Relaxed structures: SrMoO4

In SrMoO4, every Sr atom was replaced by Ca or Ba. Each began in the structure of SrMoO4, and the atoms and the lattice relaxed within its symmetry.

SrMoO4 (Cmcm), relaxed in PBEsol:
{"group": "Cmcm", "cell": {"a": 7.599, "b": 6.736, "c": 7.645}, "sites": [["Mo", "4c", 0, 0.3688, 0.75], ["O", "8f", 0, 0.2093, 0.5663], ["O", "8g", 0.1855, 0.4725, 0.25], ["Sr", "4c", 0, 0.123, 0.25]]}

SrMoO4 (Cmcm), relaxed in r2SCAN:
{"group": "Cmcm", "cell": {"a": 7.633, "b": 6.791, "c": 7.67}, "sites": [["Mo", "4c", 0, 0.3686, 0.75], ["O", "8f", 0, 0.2106, 0.567], ["O", "8g", 0.1846, 0.4742, 0.25], ["Sr", "4c", 0, 0.1236, 0.25]]}

CaMoO4 (Cmcm), unstable to distortion according to a learned potential, relaxed in PBEsol:
{"group": "Cmcm", "cell": {"a": 7.33, "b": 6.494, "c": 7.29}, "sites": [["Ca", "4c", 0, 0.1131, 0.25], ["Mo", "4c", 0, 0.3727, 0.75], ["O", "8f", 0, 0.2078, 0.5569], ["O", "8g", 0.1927, 0.4638, 0.25]]}

CaMoO4 (Cmcm), unstable to distortion according to a learned potential, relaxed in r2SCAN:
{"group": "Cmcm", "cell": {"a": 7.357, "b": 6.54, "c": 7.31}, "sites": [["Ca", "4c", 0, 0.114, 0.25], ["Mo", "4c", 0, 0.3719, 0.75], ["O", "8f", 0, 0.2083, 0.5576], ["O", "8g", 0.1919, 0.4659, 0.25]]}

BaMoO4 (Cmcm), relaxed in r2SCAN:
{"group": "Cmcm", "cell": {"a": 7.963, "b": 7.141, "c": 8.065}, "sites": [["Ba", "4c", 0, 0.134, 0.25], ["Mo", "4c", 0, 0.3612, 0.75], ["O", "8f", 0, 0.2104, 0.576], ["O", "8g", 0.1772, 0.4894, 0.25]]}

CaMoO4 (Cmcm), held on the lattice of SrMoO4, relaxed in PBEsol:
{"group": "Cmcm", "cell": {"a": 7.599, "b": 6.736, "c": 7.644}, "sites": [["Ca", "4c", 0, 0.1145, 0.25], ["Mo", "4c", 0, 0.3563, 0.75], ["O", "8f", 0, 0.1963, 0.5648], ["O", "8g", 0.1886, 0.4892, 0.25]]}

CaMoO4 (Cmcm), held on the lattice of SrMoO4, relaxed in r2SCAN:
{"group": "Cmcm", "cell": {"a": 7.633, "b": 6.791, "c": 7.669}, "sites": [["Ca", "4c", 0, 0.1162, 0.25], ["Mo", "4c", 0, 0.3557, 0.75], ["O", "8f", 0, 0.1973, 0.5655], ["O", "8g", 0.1876, 0.491, 0.25]]}
